Relaxed structures: La2PbI2

Sheets with different numbers of (0001) layers were taken from layered La2PbI2, stacked as in the bulk. Indices refer to the conventional cell of the ordered crystal (R-3m). Each sheet stands free in vacuum, and its atoms and in-plane lattice relaxed.

La2PbI2 (R-3m), relaxed in rVV10 (our DFT code):
{"group": "R-3m", "cell": {"a": 4.686, "c": 32.287}, "sites": [["I", "6c", 0, 0, 0.2156], ["La", "6c", 0, 0, 0.3903], ["Pb", "3a", 0, 0, 0]]}

La2PbI2 (R-3m), relaxed in LDA (VASP):
{"group": "R-3m", "cell": {"a": 4.561, "c": 31.588}, "sites": [["I", "6c", 0, 0, 0.2164], ["La", "6c", 0, 0, 0.3904], ["Pb", "3a", 0, 0, 0]]}

La2PbI2 (R-3m), relaxed in r2SCAN+rVV10+SOC (our DFT code):
{"group": "R-3m", "cell": {"a": 4.636, "c": 32.492}, "sites": [["I", "6c", 0, 0, 0.2175], ["La", "6c", 0, 0, 0.3888], ["Pb", "3a", 0, 0, 0]]}

A sheet of La2PbI2 (R-3m), 1 layer, relaxed in HSE06+D3 (VASP):
5
Lattice="4.647 0 0 -2.3235 4.0244 0 0 0 20.5929" pbc="T T F"
I 0 2.683 6.542
La 2.323 1.341 8.495
Pb 0 0 10.296
La 0 2.683 12.097
I 2.323 1.341 14.051

A sheet of La2PbI2 (R-3m), 1 layer, relaxed in rVV10 (our DFT code):
5
Lattice="4.6787 0 0 -2.3393 4.0518 0 0 0 20.5929" pbc="T T F"
I 0 2.701 6.48
La 2.339 1.351 8.454
Pb 0 0 10.296
La 0 2.701 12.139
I 2.339 1.351 14.113

A sheet of La2PbI2 (R-3m), 1 layer, relaxed in r2SCAN+D3(BJ) (our DFT code):
5
Lattice="4.65 0 0 -2.325 4.027 0 0 0 20.5929" pbc="T T F"
I 0 2.685 6.52
La 2.325 1.342 8.484
Pb 0 0 10.296
La 0 2.685 12.108
I 2.325 1.342 14.073

A sheet of La2PbI2 (R-3m), 1 layer, relaxed in LDA (VASP):
5
Lattice="4.5589 0 0 -2.2794 3.9481 0 0 0 20.5929" pbc="T T F"
I 0 2.632 6.603
La 2.279 1.316 8.492
Pb 0 0 10.296
La 0 2.632 12.101
I 2.279 1.316 13.99

A sheet of La2PbI2 (R-3m), 1 layer, relaxed in r2SCAN+rVV10+SOC (our DFT code):
5
Lattice="4.6335 0 0 -2.3168 4.0127 0 0 0 20.5929" pbc="T T F"
I 0 2.675 6.523
La 2.317 1.338 8.491
Pb 0 0 10.296
La 0 2.675 12.102
I 2.317 1.338 14.07

A sheet of La2PbI2 (R-3m), 2 layers, relaxed in HSE06+D3 (VASP):
10
Lattice="4.6477 0 0 -2.3239 4.025 0 0 0 31.3476" pbc="T T F"
I 0 2.683 6.46
La 2.324 1.342 8.411
Pb 0 0 10.211
La 0 2.683 12.008
I 2.324 1.342 13.948
I 0 0 17.4
La 0 2.683 19.339
Pb 2.324 1.342 21.137
La 0 0 22.936
I 0 2.683 24.888

A sheet of La2PbI2 (R-3m), 2 layers, relaxed in rVV10 (our DFT code):
10
Lattice="4.6826 0 0 -2.3413 4.0552 0 0 0 31.3476" pbc="T T F"
I 0 2.703 6.477
La 2.341 1.352 8.448
Pb 0 0 10.289
La 0 2.703 12.128
I 2.341 1.352 14.092
I 0 0 17.256
La 0 2.703 19.22
Pb 2.341 1.352 21.058
La 0 0 22.899
I 0 2.703 24.871

A sheet of La2PbI2 (R-3m), 2 layers, relaxed in r2SCAN+D3(BJ) (our DFT code):
10
Lattice="4.6511 0 0 -2.3255 4.028 0 0 0 31.3476" pbc="T T F"
I 0 2.685 6.479
La 2.326 1.343 8.443
Pb 0 0 10.254
La 0 2.685 12.063
I 2.326 1.343 14.015
I 0 0 17.332
La 0 2.685 19.285
Pb 2.326 1.343 21.093
La 0 0 22.904
I 0 2.685 24.868

A sheet of La2PbI2 (R-3m), 2 layers, relaxed in LDA (VASP):
10
Lattice="4.5598 0 0 -2.2799 3.9489 0 0 0 31.3476" pbc="T T F"
I 0 2.633 6.716
La 2.28 1.316 8.605
Pb 0 0 10.409
La 0 2.633 12.212
I 2.28 1.316 14.103
I 0 0 17.244
La 0 2.633 19.136
Pb 2.28 1.316 20.939
La 0 0 22.743
I 0 2.633 24.632

A sheet of La2PbI2 (R-3m), 2 layers, relaxed in r2SCAN+rVV10+SOC (our DFT code):
10
Lattice="4.6328 0 0 -2.3164 4.0121 0 0 0 31.3476" pbc="T T F"
I 0 2.675 6.467
La 2.316 1.337 8.435
Pb 0 0 10.242
La 0 2.675 12.048
I 2.316 1.337 14.013
I 0 0 17.335
La 0 2.675 19.3
Pb 2.316 1.337 21.106
La 0 0 22.912
I 0 2.675 24.881
